Relaxed structures: ZrTe2

In ZrTe2, a fraction x of the Te atoms was replaced by Se. Every composition used one cell of 12 atoms with 8 of these sites, and the atoms and the lattice relaxed.

Zr4Te7Se (P3m1), relaxed in r2SCAN+D3(BJ):
{"group": "P3m1", "cell": {"a": 7.913, "c": 6.705}, "sites": [["Se", "1b", "1/3", "2/3", 0.7729], ["Te", "1a", 0, 0, 0.2571], ["Te", "3d", 0.3331, 0.1666, 0.732], ["Te", "3d", 0.5, 0.0001, 0.2646], ["Zr", "1c", "2/3", "1/3", 0.9988], ["Zr", "3d", 0.1696, 0.3392, 0.9937]]}

Zr4Te7Se (P3m1), relaxed in rVV10:
{"group": "P3m1", "cell": {"a": 7.981, "c": 6.697}, "sites": [["Se", "1b", "1/3", "2/3", 0.7666], ["Te", "1a", 0, 0, 0.2614], ["Te", "3d", 0.0001, 0.5, 0.2699], ["Te", "3d", 0.333, 0.1665, 0.7273], ["Zr", "1c", "2/3", "1/3", 0.9991], ["Zr", "3d", 0.1698, 0.3397, 0.9937]]}

Zr4Te3Se5 (Cm), relaxed in rVV10:
{"group": "Cm", "cell": {"a": 13.477, "b": 7.761, "c": 6.495, "beta": 91.44}, "sites": [["Se", "2a", 0.3358, 0, 0.2503], ["Se", "4b", 0.0867, 0.2496, 0.2417], ["Se", "4b", 0.4137, 0.2494, 0.7619], ["Te", "2a", 0.1623, 0.5, 0.7196], ["Te", "2a", 0.1635, 0, 0.7115], ["Te", "2a", 0.3375, 0.5, 0.2907], ["Zr", "2a", 0.0002, 0, 0.9986], ["Zr", "2a", 0.4972, 0, 0.0088], ["Zr", "4b", 0.2513, 0.247, 0.0066]]}

Zr4TeSe7 (P3m1), relaxed in rVV10:
{"group": "P3m1", "cell": {"a": 7.691, "c": 6.296}, "sites": [["Se", "1a", 0, 0, 0.2614], ["Se", "3d", 0.0011, 0.5006, 0.2533], ["Se", "3d", 0.1662, 0.3324, 0.7498], ["Te", "1c", "2/3", "1/3", 0.7095], ["Zr", "1b", "1/3", "2/3", 0.9964], ["Zr", "3d", 0.3292, 0.1646, 0.0078]]}
